Cubic MnAg3 from first principles

This crystal was built from MnPt3 (Pm-3m) by replacing Pt by Ag.

Method
Structure relaxed by r2SCAN in the program VASP. Also run on that structure: the hybrid HSE06 (VASP) and LDA+SOC (VASP). Relaxed separately: PBEsol (VASP).

Computing times, on virtual CPUs of a shared Intel Xeon server
Method | k-points | One run
r2SCAN (VASP) | 11×11×11 | not given
r2SCAN (GPAW) | 11×11×11 | 92 s on 8 CPUs
PBEsol (VASP) | 11×11×11 | not given
LDA+SOC (VASP) | 11×11×11 | not given
SCAN+rVV10 (VASP) | 11×11×11 | not given
revTPSS (VASP) | 11×11×11 | not given
HSE06 (VASP) | 10×10×10 | not given
RPA@PBEsol (VASP) | n/a | not given
PBEsol+DMFT (w2dynamics) | 16×16×16 | not given
One run is the wall time to compute the 4-atom cell from scratch, at fixed geometry with those k-points, plus any analysis of its bands, orbitals and charges, which differs between methods. HSE06 (VASP) takes its exact exchange from every second k-point along each axis. The RPA's time for a cell covers about twenty starts of its program, on the primitive cell and several k-meshes, which count as one run. DMFT's k-points and times are for primitive cells, which can have fewer atoms, and one run covers its bands and all the iterations of its loop.

The formation energy's elemental references include antiferromagnetic fcc Mn. HSE06 tends to make a metal's bands too wide and its moments too large, so a GGA is often nearer to measurement. The density of states is a broadened average over interpolated bands, and can be 20% or more from the value at the Fermi level itself. Bulk MnAg3 was computed with parallel spins. At its relaxed geometry under PBEsol, the lower of two antiparallel starts ends about 75 meV per magnetic atom lower, so the moment, gap and stability given are not the ground state's.

Structure
The crystal is cubic (Pm-3m). Its primitive cell in fractional coordinates:
a, b, c = 4.091, 4.091, 4.091 Å; α, β, γ = 90°, 90°, 90°
Mn 0 0 0
Ag 0 0.5 0.5
Ag 0.5 0 0.5
Ag 0.5 0.5 0

Properties
Property | r2SCAN | HSE06 | PBEsol | LDA+SOC
Formation energy (eV/atom) | 0.061 | n/a | 0.236 | n/a
Spin moment per atom (μB) | 1.15 | 1.19 | 1.06 | 1.05
Volume per atom (Å³) | 17.12 | n/a | 16.32 | n/a
Bulk modulus (GPa) | 100 | n/a | 112 | n/a
Density of states at E_F (states/eV per atom) | 0.38 | 0.28 | 0.63 | 0.83
Shear modulus (GPa) | 33 | n/a | 31 | n/a
Debye temperature from elasticity (K) | 246 | n/a | 237 | n/a

It has no band gap in r2SCAN, and the states at the Fermi level are mainly Mn d, Ag d and Ag p. It has none in HSE06 either. Local-orbital BLYP in the program SIESTA disagrees on the volume per atom, giving 18.57 Å³. Dynamical mean-field theory (PBEsol+DMFT in w2dynamics; U = 6 eV and J = 0.76 eV on Mn d) describes the paramagnet at 600 K. Such results depend on U and J. The paramagnet is a metal whose carriers scatter strongly off the large moments of Mn, so no mass enhancement is given. It has unscreened d moments of up to 3.9 μB.

Stability
At 0 K, PBEsol finds no imaginary vibration at the zone centre. In r2SCAN it is unstable against its elements. The RPA's numerical error is about 5 meV per atom in a crystal with a clear gap and 15 in one without (40 in a magnetic metal), or at times three times that, so it doesn't resolve smaller differences. Its formation energies count from magnetic elements whose own energies can be 0.1 to 0.2 eV per atom off. In RPA@PBEsol (VASP), at the r2SCAN geometry and so with some strain energy, this crystal's formation energy from the elements is 0.073 eV/atom.